Relaxed structures: PtCu

In PtCu, every Cu atom was replaced by Fe, Co, Ni or Ir. Each began in the structure of PtCu, and the atoms and the lattice relaxed within its symmetry.

PtIr (R-3m), held on the lattice of PtCu, relaxed in PBEsol (VASP):
{"group": "R-3m", "cell": {"a": 2.704, "c": 12.705}, "sites": [["Ir", "3b", 0, 0, 0.5], ["Pt", "3a", 0, 0, 0]]}
